Relaxed structures: BaSi2

Films of BaSi2 were cut with (11-20) or (10-11) faces. Each has the bulk's composition, and bare surfaces. The in-plane lattice was held at the bulk's, and all atoms relaxed.

The (11-20) surface of BaSi2 (P-3m1), 10.1 Å film, relaxed in r2SCAN (VASP):
15
Lattice="5.3772 0 0 0 7.0207 0 0 0 21.0963" pbc="T T F"
Ba 0 3.51 6.117
Si 2.695 1.18 6.422
Si 2.682 5.841 6.422
Ba 0 0 8.364
Si 2.555 2.317 8.484
Si 2.822 4.704 8.484
Si 2.968 1.194 10.548
Ba 0 3.51 10.548
Si 2.409 5.827 10.548
Si 2.555 2.317 12.612
Si 2.822 4.704 12.612
Ba 0 0 12.733
Si 2.695 1.18 14.675
Si 2.682 5.841 14.675
Ba 0 3.51 14.979

The (10-11) surface of BaSi2 (P-3m1), 11.6 Å film, relaxed in r2SCAN (VASP):
12
Lattice="4.0534 0 0 -2.0267 6.4209 0 0 0 23.0264" pbc="T T F"
Si 0 4.748 6.685
Ba 2.027 1.871 6.953
Si 2.027 5.475 7.704
Si 0 0.735 9.389
Ba 0 4.005 10.047
Si 2.027 0.881 10.711
Si 2.027 2.714 12.315
Ba 2.027 6.01 12.979
Si 0 2.859 13.637
Si 0 4.54 15.323
Ba 2.027 1.723 16.073
Si 2.027 5.267 16.341

The (10-11) surface of BaSi2 (P-3m1), 11.6 Å film, relaxed in PBEsol (GPAW):
12
Lattice="4.0481 0 0 -2.0241 6.2773 0 0 0 23.0264" pbc="T T F"
Si 0 4.487 6.702
Ba 2.024 1.72 7.032
Si 2.024 5.245 7.706
Si 0 0.607 9.431
Ba 0 3.876 10.072
Si 2.024 0.871 10.693
Si 2.024 2.643 12.333
Ba 2.024 5.915 12.955
Si 0 2.907 13.596
Si 0 4.546 15.32
Ba 2.024 1.794 15.995
Si 2.024 5.305 16.324
